Relaxed structures: AgGaSe2

In AgGaSe2, one Ag atom in 10 was replaced by Na, Pd or Ta. All runs used one cell of 40 atoms, in which the atoms and the lattice relaxed.

Na substituting for Ag in AgGaSe2 (I-42d), 1 in 10, relaxed in r2SCAN:
{"group": "I-4", "cell": {"a": 13.54, "c": 10.936}, "sites": [["Ag", "2a", 0, 0, 0], ["Ag", "8g", 0.1014, 0.2991, 0.499], ["Ag", "8g", 0.1027, 0.7978, 0.2479], ["Ga", "2b", 0, 0, 0.5], ["Ga", "2c", 0, 0.5, 0.25], ["Ga", "8g", 0.0996, 0.8036, 0.7483], ["Ga", "8g", 0.1015, 0.2988, 0.0004], ["Na", "2d", 0, 0.5, 0.75], ["Se", "8g", 0.0359, 0.6429, 0.1238], ["Se", "8g", 0.0439, 0.1627, 0.875], ["Se", "8g", 0.0527, 0.1376, 0.374], ["Se", "8g", 0.0652, 0.6632, 0.6203], ["Se", "8g", 0.2365, 0.2413, 0.1262]]}

Na substituting for Ag in AgGaSe2 (I-42d), 1 in 10, relaxed in PBEsol:
{"group": "I-4", "cell": {"a": 13.326, "c": 11.038}, "sites": [["Ag", "2a", 0, 0, 0], ["Ag", "8g", 0.1017, 0.7004, 0.5007], ["Ag", "8g", 0.1032, 0.2023, 0.7518], ["Ga", "2b", 0, 0, 0.5], ["Ga", "2d", 0, 0.5, 0.75], ["Ga", "8g", 0.0996, 0.1953, 0.2521], ["Ga", "8g", 0.1016, 0.7017, 0.9992], ["Na", "2c", 0, 0.5, 0.25], ["Se", "8g", 0.0385, 0.3556, 0.8761], ["Se", "8g", 0.0453, 0.8404, 0.1251], ["Se", "8g", 0.0506, 0.8591, 0.6255], ["Se", "8g", 0.0634, 0.3363, 0.3811], ["Se", "8g", 0.2392, 0.7579, 0.8735]]}

Na substituting for Ag in AgGaSe2 (I-42d), 1 in 10, relaxed in r2SCAN+rVV10:
{"group": "I-4", "cell": {"a": 13.483, "c": 10.844}, "sites": [["Ag", "2a", 0, 0, 0], ["Ag", "8g", 0.1014, 0.2989, 0.4991], ["Ag", "8g", 0.103, 0.7975, 0.2477], ["Ga", "2b", 0, 0, 0.5], ["Ga", "2c", 0, 0.5, 0.25], ["Ga", "8g", 0.0996, 0.8039, 0.7483], ["Ga", "8g", 0.1014, 0.2989, 0.0002], ["Na", "2d", 0, 0.5, 0.75], ["Se", "8g", 0.0363, 0.643, 0.1236], ["Se", "8g", 0.0441, 0.1622, 0.875], ["Se", "8g", 0.0522, 0.1381, 0.3739], ["Se", "8g", 0.0648, 0.663, 0.6206], ["Se", "8g", 0.2368, 0.2414, 0.1261]]}

Na substituting for Ag in AgGaSe2 (I-42d), 1 in 10, relaxed in HSE06:
{"group": "I-4", "cell": {"a": 13.562, "c": 11.009}, "sites": [["Ag", "2a", 0, 0, 0], ["Ag", "8g", 0.101, 0.2995, 0.4996], ["Ag", "8g", 0.1025, 0.7982, 0.2483], ["Ga", "2b", 0, 0, 0.5], ["Ga", "2c", 0, 0.5, 0.25], ["Ga", "8g", 0.0998, 0.8035, 0.7484], ["Ga", "8g", 0.1014, 0.2987, 0.0005], ["Na", "2d", 0, 0.5, 0.75], ["Se", "8g", 0.0355, 0.6427, 0.1239], ["Se", "8g", 0.0435, 0.1631, 0.8748], ["Se", "8g", 0.0531, 0.1372, 0.3744], ["Se", "8g", 0.0658, 0.6632, 0.6206], ["Se", "8g", 0.2361, 0.2412, 0.1261]]}

Na substituting for Ag in AgGaSe2 (I-42d), 1 in 10, relaxed in HISS:
{"group": "I-4", "cell": {"a": 13.521, "c": 10.898}, "sites": [["Ag", "2a", 0, 0, 0], ["Ag", "8g", 0.101, 0.2995, 0.4999], ["Ag", "8g", 0.1023, 0.7982, 0.2484], ["Ga", "2b", 0, 0, 0.5], ["Ga", "2c", 0, 0.5, 0.25], ["Ga", "8g", 0.0999, 0.8035, 0.7485], ["Ga", "8g", 0.1012, 0.2989, 0.0003], ["Na", "2d", 0, 0.5, 0.75], ["Se", "8g", 0.0346, 0.6422, 0.1238], ["Se", "8g", 0.0431, 0.1642, 0.8748], ["Se", "8g", 0.0538, 0.1362, 0.3744], ["Se", "8g", 0.0667, 0.6634, 0.6209], ["Se", "8g", 0.2349, 0.2409, 0.126]]}

Pd substituting for Ag in AgGaSe2 (I-42d), 1 in 10, spin-polarized, relaxed in r2SCAN:
{"group": "I-4", "cell": {"a": 13.466, "c": 10.89}, "sites": [["Ag", "2a", 0, 0, 0], ["Ag", "8g", 0.094, 0.3025, 0.507], ["Ag", "8g", 0.0999, 0.7983, 0.2507], ["Ga", "2b", 0, 0, 0.5], ["Ga", "2c", 0, 0.5, 0.25], ["Ga", "8g", 0.0983, 0.3013, 0.9947], ["Ga", "8g", 0.1032, 0.8026, 0.7527], ["Pd", "2d", 0, 0.5, 0.75], ["Se", "8g", 0.0378, 0.6427, 0.1227], ["Se", "8g", 0.0432, 0.1616, 0.8732], ["Se", "8g", 0.0563, 0.1391, 0.3776], ["Se", "8g", 0.0642, 0.6531, 0.6385], ["Se", "8g", 0.236, 0.2454, 0.1201]]}

Pd substituting for Ag in AgGaSe2 (I-42d), 1 in 10, spin-polarized, relaxed in PBEsol:
{"group": "I-4", "cell": {"a": 13.234, "c": 11.013}, "sites": [["Ag", "2a", 0, 0, 0], ["Ag", "8g", 0.0952, 0.6979, 0.4941], ["Ag", "8g", 0.0999, 0.2012, 0.7499], ["Ga", "2b", 0, 0, 0.5], ["Ga", "2d", 0, 0.5, 0.75], ["Ga", "8g", 0.0988, 0.6983, 0.0047], ["Ga", "8g", 0.1026, 0.1981, 0.2485], ["Pd", "2c", 0, 0.5, 0.25], ["Se", "8g", 0.0405, 0.3559, 0.877], ["Se", "8g", 0.0446, 0.8407, 0.1264], ["Se", "8g", 0.0546, 0.8581, 0.6226], ["Se", "8g", 0.0602, 0.3489, 0.3631], ["Se", "8g", 0.239, 0.7535, 0.8787]]}

Pd substituting for Ag in AgGaSe2 (I-42d), 1 in 10, spin-polarized, relaxed in r2SCAN+rVV10:
{"group": "I-4", "cell": {"a": 13.412, "c": 10.802}, "sites": [["Ag", "2a", 0, 0, 0], ["Ag", "8g", 0.0935, 0.3028, 0.5076], ["Ag", "8g", 0.1001, 0.798, 0.2509], ["Ga", "2b", 0, 0, 0.5], ["Ga", "2c", 0, 0.5, 0.25], ["Ga", "8g", 0.0982, 0.3013, 0.9943], ["Ga", "8g", 0.1035, 0.803, 0.7528], ["Pd", "2d", 0, 0.5, 0.75], ["Se", "8g", 0.0382, 0.6428, 0.1225], ["Se", "8g", 0.0434, 0.161, 0.8728], ["Se", "8g", 0.0559, 0.1398, 0.3779], ["Se", "8g", 0.0642, 0.6531, 0.6391], ["Se", "8g", 0.2363, 0.2455, 0.1195]]}

Pd substituting for Ag in AgGaSe2 (I-42d), 1 in 10, spin-polarized, relaxed in HSE06:
{"group": "I-4", "cell": {"a": 13.497, "c": 10.957}, "sites": [["Ag", "2a", 0, 0, 0], ["Ag", "8g", 0.0949, 0.3022, 0.5065], ["Ag", "8g", 0.0997, 0.7984, 0.2505], ["Ga", "2b", 0, 0, 0.5], ["Ga", "2c", 0, 0.5, 0.25], ["Ga", "8g", 0.0985, 0.3014, 0.995], ["Ga", "8g", 0.1028, 0.8025, 0.7528], ["Pd", "2d", 0, 0.5, 0.75], ["Se", "8g", 0.0372, 0.6424, 0.1227], ["Se", "8g", 0.043, 0.1621, 0.8736], ["Se", "8g", 0.0567, 0.1384, 0.3773], ["Se", "8g", 0.0646, 0.6537, 0.6379], ["Se", "8g", 0.2354, 0.2452, 0.1208]]}

Pd substituting for Ag in AgGaSe2 (I-42d), 1 in 10, spin-polarized, relaxed in HISS:
{"group": "I-4", "cell": {"a": 13.46, "c": 10.857}, "sites": [["Ag", "2a", 0, 0, 0], ["Ag", "8g", 0.0955, 0.3017, 0.5057], ["Ag", "8g", 0.0998, 0.7985, 0.2501], ["Ga", "2b", 0, 0, 0.5], ["Ga", "2c", 0, 0.5, 0.25], ["Ga", "8g", 0.0988, 0.3013, 0.9956], ["Ga", "8g", 0.1025, 0.8025, 0.7526], ["Pd", "2d", 0, 0.5, 0.75], ["Se", "8g", 0.0361, 0.6418, 0.1228], ["Se", "8g", 0.0426, 0.1633, 0.8739], ["Se", "8g", 0.0569, 0.1371, 0.3768], ["Se", "8g", 0.0658, 0.6551, 0.6363], ["Se", "8g", 0.2345, 0.2445, 0.1213]]}

Ta substituting for Ag in AgGaSe2 (I-42d), 1 in 10, relaxed in r2SCAN:
{"group": "I-4", "cell": {"a": 13.351, "c": 11.27}, "sites": [["Ag", "2a", 0, 0, 0], ["Ag", "8g", 0.0965, 0.1968, 0.7469], ["Ag", "8g", 0.1021, 0.6985, 0.4981], ["Ga", "2b", 0, 0, 0.5], ["Ga", "2d", 0, 0.5, 0.75], ["Ga", "8g", 0.0979, 0.7004, 0.9965], ["Ga", "8g", 0.099, 0.2016, 0.2481], ["Se", "8g", 0.0396, 0.3554, 0.8717], ["Se", "8g", 0.0442, 0.8375, 0.1246], ["Se", "8g", 0.0576, 0.3547, 0.3697], ["Se", "8g", 0.0602, 0.8624, 0.621], ["Se", "8g", 0.2368, 0.7547, 0.8732], ["Ta", "2c", 0, 0.5, 0.25]]}

Ta substituting for Ag in AgGaSe2 (I-42d), 1 in 10, relaxed in PBEsol:
{"group": "I-4", "cell": {"a": 13.172, "c": 11.343}, "sites": [["Ag", "2a", 0, 0, 0], ["Ag", "8g", 0.0971, 0.1973, 0.747], ["Ag", "8g", 0.1022, 0.697, 0.4962], ["Ga", "2b", 0, 0, 0.5], ["Ga", "2d", 0, 0.5, 0.75], ["Ga", "8g", 0.0977, 0.7014, 0.9968], ["Ga", "8g", 0.0996, 0.1991, 0.2487], ["Se", "8g", 0.0421, 0.354, 0.8719], ["Se", "8g", 0.0457, 0.8408, 0.1252], ["Se", "8g", 0.0561, 0.355, 0.3695], ["Se", "8g", 0.0572, 0.8581, 0.6195], ["Se", "8g", 0.2389, 0.7537, 0.8731], ["Ta", "2c", 0, 0.5, 0.25]]}

Ta substituting for Ag in AgGaSe2 (I-42d), 1 in 10, relaxed in r2SCAN+rVV10:
{"group": "I-4", "cell": {"a": 13.287, "c": 11.189}, "sites": [["Ag", "2a", 0, 0, 0], ["Ag", "8g", 0.0962, 0.1964, 0.7466], ["Ag", "8g", 0.1014, 0.6978, 0.4971], ["Ga", "2b", 0, 0, 0.5], ["Ga", "2d", 0, 0.5, 0.75], ["Ga", "8g", 0.0982, 0.7007, 0.9963], ["Ga", "8g", 0.0991, 0.2015, 0.2485], ["Se", "8g", 0.0398, 0.355, 0.8716], ["Se", "8g", 0.0443, 0.8379, 0.1248], ["Se", "8g", 0.0583, 0.3544, 0.3701], ["Se", "8g", 0.0602, 0.8617, 0.6204], ["Se", "8g", 0.2375, 0.7546, 0.8729], ["Ta", "2c", 0, 0.5, 0.25]]}

Ta substituting for Ag in AgGaSe2 (I-42d), 1 in 10, relaxed in HSE06:
{"group": "I-4", "cell": {"a": 13.384, "c": 11.303}, "sites": [["Ag", "2a", 0, 0, 0], ["Ag", "8g", 0.0968, 0.1966, 0.7466], ["Ag", "8g", 0.1016, 0.6978, 0.4985], ["Ga", "2b", 0, 0, 0.5], ["Ga", "2d", 0, 0.5, 0.75], ["Ga", "8g", 0.0982, 0.7004, 0.9968], ["Ga", "8g", 0.0989, 0.2019, 0.2482], ["Se", "8g", 0.0386, 0.3554, 0.8714], ["Se", "8g", 0.0439, 0.8368, 0.1246], ["Se", "8g", 0.059, 0.355, 0.3695], ["Se", "8g", 0.0606, 0.8629, 0.6211], ["Se", "8g", 0.2367, 0.7553, 0.8736], ["Ta", "2c", 0, 0.5, 0.25]]}

Ta substituting for Ag in AgGaSe2 (I-42d), 1 in 10, relaxed in HISS:
{"group": "I-4", "cell": {"a": 13.344, "c": 11.163}, "sites": [["Ag", "2a", 0, 0, 0], ["Ag", "8g", 0.0972, 0.1969, 0.747], ["Ag", "8g", 0.1004, 0.6978, 0.4987], ["Ga", "2b", 0, 0, 0.5], ["Ga", "2d", 0, 0.5, 0.75], ["Ga", "8g", 0.0989, 0.7003, 0.9973], ["Ga", "8g", 0.0992, 0.2021, 0.2486], ["Se", "8g", 0.037, 0.3558, 0.8718], ["Se", "8g", 0.0432, 0.8357, 0.1246], ["Se", "8g", 0.0609, 0.864, 0.6216], ["Se", "8g", 0.061, 0.3535, 0.3699], ["Se", "8g", 0.2363, 0.756, 0.874], ["Ta", "2c", 0, 0.5, 0.25]]}
